Computed properties of MgFeTi4O8 (F-43m)

MgFeTi4O8 was modelled from MgNiCr4O8 (I-4m2; itself made from NiCr2O4 by substitution) by replacing Cr by Ti, then replacing Ni by Fe.

VASP relaxed the cell in PBEsol, with PBE PAW potentials (O, Mg, Ti_sv, Fe), a 520 eV cutoff, Gaussian smearing of 0.1 eV. A copy was also relaxed with the machine-learned potential MACE-MPA-0.

Computing times, on virtual CPUs of a shared server
Method | k-points | One run
PBEsol (VASP) | 7×7×7 | 2.3 min on 4 CPUs
MACE-MPA-0 | n/a | under 1 s on 1 CPU
One run is the wall time to compute the 14-atom cell from scratch, at fixed geometry with those k-points, plus any analysis of its bands, orbitals and charges, which differs between methods.

The density of states is a broadened average over interpolated bands, and can be 20% or more from the value at the Fermi level itself. PBEsol often misses the gap of magnetic compounds like this one. The spins were started parallel, and another order may lie lower.

The crystal is cubic (F-43m). Its primitive cell in extended XYZ format, in Å:
14
Lattice="-2.9731 1.7165 4.855 -2.9731 -5.1495 0 5.9461 0 0" pbc="T T T"
O -1.566 -0.904 3.002
O 0 -1.856 0.656
O 2.973 -1.717 0.705
O 1.365 -4.221 0.656
O -1.365 -4.221 0.656
O 1.566 -0.904 3.002
O 0 -3.433 2.886
O -2.973 -3.341 3.002
Mg 0 0 0
Ti -2.973 -1.717 4.206
Ti -1.521 -2.555 1.835
Ti 1.521 -2.555 1.835
Ti 2.973 -0.04 1.835
Fe 0 0 3.641

Property | PBEsol | MACE-MPA-0
Formation energy (eV/atom) | −2.706 | n/a
Spin moment per atom (μB) | 0.20 | n/a
Volume per atom (Å³) | 10.62 | 11.37
Bulk modulus (GPa) | n/a | 184
Density of states within 0.4 eV of E_F (states/eV per atom) | 0.61 | n/a

It has no band gap in PBEsol, and the states at the Fermi level are mainly Ti d and Fe d. In Quantum ESPRESSO, PBEsol converged to another spin state.

At 0 K, MACE-MPA-0 finds no imaginary vibration at the zone centre.